Relaxed structures: SnSSe

Superlattices of SnSSe and GeSSe were built with (0001) interfaces. Each has n planes of Sn and then n of Ge, and n was varied. Each stands free: its atoms and lattice relaxed, so the two kinds of layer share one in-plane lattice. The two pure crystals are given unstrained, in the same structure.

SnSSe (P3m1), relaxed in PBEsol+D3(BJ) (VASP):
{"group": "P3m1", "cell": {"a": 3.707, "c": 5.68}, "sites": [["S", "1a", 0, 0, 0.7344], ["Se", "1c", "2/3", "1/3", 0.2738], ["Sn", "1b", "1/3", "2/3", 0.9917]]}

SnSSe (P3m1), relaxed in LDA (SIESTA):
{"group": "P3m1", "cell": {"a": 3.758, "c": 5.621}, "sites": [["S", "1a", 0, 0, 0.7311], ["Se", "1c", "2/3", "1/3", 0.2773], ["Sn", "1b", "1/3", "2/3", 0.9916]]}

SnGeS2Se2 (P3m1), 1 + 1 superlattice, relaxed in PBE+D3(BJ) (our DFT code):
{"group": "P3m1", "cell": {"a": 3.636, "c": 11.734}, "sites": [["Ge", "1a", 0, 0, 0.4955], ["S", "1b", "1/3", "2/3", 0.38], ["S", "1b", "1/3", "2/3", 0.8686], ["Se", "1c", "2/3", "1/3", 0.1373], ["Se", "1c", "2/3", "1/3", 0.6219], ["Sn", "1a", 0, 0, 0.9967]]}

SnGeS2Se2 (P3m1), 1 + 1 superlattice, relaxed in PBEsol+D3(BJ) (VASP):
{"group": "P3m1", "cell": {"a": 3.599, "c": 11.209}, "sites": [["Ge", "1a", 0, 0, 0.4949], ["S", "1b", "1/3", "2/3", 0.3745], ["S", "1b", "1/3", "2/3", 0.8632], ["Se", "1c", "2/3", "1/3", 0.1439], ["Se", "1c", "2/3", "1/3", 0.6265], ["Sn", "1a", 0, 0, 0.9971]]}

SnGeS2Se2 (P3m1), 1 + 1 superlattice, relaxed in r2SCAN+D3(BJ) (our DFT code):
{"group": "P3m1", "cell": {"a": 3.626, "c": 12.091}, "sites": [["Ge", "1a", 0, 0, 0.496], ["S", "1b", "1/3", "2/3", 0.3851], ["S", "1b", "1/3", "2/3", 0.8738], ["Se", "1c", "2/3", "1/3", 0.1313], ["Se", "1c", "2/3", "1/3", 0.6172], ["Sn", "1a", 0, 0, 0.9966]]}

SnGeS2Se2 (P3m1), 1 + 1 superlattice, relaxed in LDA (SIESTA):
{"group": "P3m1", "cell": {"a": 3.646, "c": 11.125}, "sites": [["Ge", "1a", 0, 0, 0.4943], ["S", "1b", "1/3", "2/3", 0.3728], ["S", "1b", "1/3", "2/3", 0.8623], ["Se", "1c", "2/3", "1/3", 0.1457], ["Se", "1c", "2/3", "1/3", 0.6276], ["Sn", "1a", 0, 0, 0.9974]]}

SnGeS2Se2 (P3m1), 2 + 2 superlattice, relaxed in PBE+D3(BJ) (our DFT code):
{"group": "P3m1", "cell": {"a": 3.639, "c": 23.389}, "sites": [["Ge", "1a", 0, 0, 0.254], ["Ge", "1a", 0, 0, 0.4917], ["S", "1b", "1/3", "2/3", 0.196], ["S", "1b", "1/3", "2/3", 0.4337], ["S", "1b", "1/3", "2/3", 0.6792], ["S", "1b", "1/3", "2/3", 0.9389], ["Se", "1c", "2/3", "1/3", 0.0736], ["Se", "1c", "2/3", "1/3", 0.3173], ["Se", "1c", "2/3", "1/3", 0.555], ["Se", "1c", "2/3", "1/3", 0.8139], ["Sn", "1a", 0, 0, 0.0031], ["Sn", "1a", 0, 0, 0.7435]]}

GeSSe (P3m1), relaxed in PBEsol+D3(BJ) (VASP):
{"group": "P3m1", "cell": {"a": 3.468, "c": 5.644}, "sites": [["Ge", "1b", "1/3", "2/3", 0.9914], ["S", "1a", 0, 0, 0.7464], ["Se", "1c", "2/3", "1/3", 0.2623]]}

GeSSe (P3m1), relaxed in r2SCAN+D3(BJ) (our DFT code):
{"group": "P3m1", "cell": {"a": 3.503, "c": 6.006}, "sites": [["Ge", "1b", "1/3", "2/3", 0.9927], ["S", "1a", 0, 0, 0.7652], ["Se", "1c", "2/3", "1/3", 0.2422]]}

GeSSe (P3m1), relaxed in LDA (SIESTA):
{"group": "P3m1", "cell": {"a": 3.501, "c": 5.668}, "sites": [["Ge", "1b", "1/3", "2/3", 0.9911], ["S", "1a", 0, 0, 0.7463], ["Se", "1c", "2/3", "1/3", 0.2626]]}
